Relaxed structures: Ag2In2SeSTe2

In Ag2In2SeSTe2, every In atom was replaced by Sc or Ga. Each began in the structure of Ag2In2SeSTe2, and the atoms and the lattice relaxed within its symmetry.

Ag2In2SeSTe2 (P1), relaxed in MS-PBEl (VASP):
8
Lattice="4.4219 -4.4275 -0.0046 4.4421 4.4477 -0.0294 -4.2994 -0.0268 6.164" pbc="T T T"
Te 0.199 -1.058 1.526
Se 4.669 -1.083 1.524
In 2.545 -0.976 3.084
Ag 2.434 3.164 3.122
Te -1.946 1.08 4.605
S 2.457 1.052 4.599
Ag 0.148 -3.256 6.088
In 0.428 1.016 6.122

Ag2Ga2SeSTe2 (P1), relaxed in PBEsol (our DFT code):
8
Lattice="4.2405 -4.2433 0.0267 4.2801 4.283 -0.0043 -4.0956 -0.0412 5.7062" pbc="T T T"
Te 0.309 -1.091 1.411
Se 4.442 -0.941 1.455
Ga 2.471 -0.936 2.881
Ag 2.337 3.001 2.935
S 2.315 0.914 4.283
Te -1.74 1.115 4.283
Ag 0.093 -3.088 5.648
Ga 0.47 0.965 5.692

Ag2Ga2SeSTe2 (P1), relaxed in r2SCAN (our DFT code):
8
Lattice="4.3034 -4.3103 0.0325 4.3515 4.3585 0.003 -4.1513 -0.0448 5.6766" pbc="T T T"
Te 0.343 -1.134 1.402
Se 4.486 -0.917 1.459
Ga 2.508 -0.952 2.874
Ag 2.382 3.055 2.93
S 2.332 0.897 4.27
Te -1.729 1.157 4.261
Ag 0.104 -3.135 5.626
Ga 0.483 0.983 5.668

Ag2Ga2SeSTe2 (P1), relaxed in MS-PBEl (VASP):
8
Lattice="4.2875 -4.2965 0.0284 4.3532 4.3622 -0.0041 -4.1523 -0.0548 5.7626" pbc="T T T"
Te 0.283 -1.145 1.438
Se 4.455 -0.931 1.459
Ga 2.464 -0.925 2.902
Ag 2.36 3.112 2.963
S 2.356 0.931 4.33
Te -1.735 1.153 4.315
Ag 0.174 -3.199 5.737
Ga 0.496 0.971 5.733

Ag2Sc2SeSTe2 (P1), held on the lattice of Ag2In2SeSTe2, relaxed in HSE06 (our DFT code):
8
Lattice="4.4289 -4.4334 0.0064 4.4552 4.4597 -0.0185 -4.2942 -0.0301 6.1043" pbc="T T T"
Te 0.264 -1.132 1.526
Se 4.625 -1.026 1.512
Sc 2.592 -0.936 3.074
Ag 2.396 3.168 3.102
S 2.429 1.01 4.557
Te -1.884 1.142 4.576
Ag 0.117 -3.265 6.051
Sc 0.494 0.985 6.054

Ag2Sc2SeSTe2 (P1), held on the lattice of Ag2In2SeSTe2, relaxed in PBEsol (our DFT code):
8
Lattice="4.3552 -4.3567 -0.0004 4.3754 4.3769 -0.0259 -4.2298 -0.0272 6.0958" pbc="T T T"
Te 0.232 -1.088 1.537
Se 4.578 -1.05 1.488
Sc 2.566 -0.91 3.064
Ag 2.329 3.095 3.093
S 2.416 1.037 4.539
Te -1.894 1.098 4.57
Ag 0.081 -3.213 6.031
Sc 0.487 0.968 6.034

Ag2Sc2SeSTe2 (P1), held on the lattice of Ag2In2SeSTe2, relaxed in r2SCAN (our DFT code):
8
Lattice="4.4103 -4.4175 0.0034 4.4406 4.4478 -0.0211 -4.282 -0.0316 6.1124" pbc="T T T"
Te 0.253 -1.111 1.523
Se 4.625 -1.026 1.513
Sc 2.585 -0.937 3.072
Ag 2.392 3.139 3.112
S 2.429 1.014 4.559
Te -1.894 1.123 4.58
Ag 0.095 -3.233 6.052
Sc 0.488 0.986 6.06
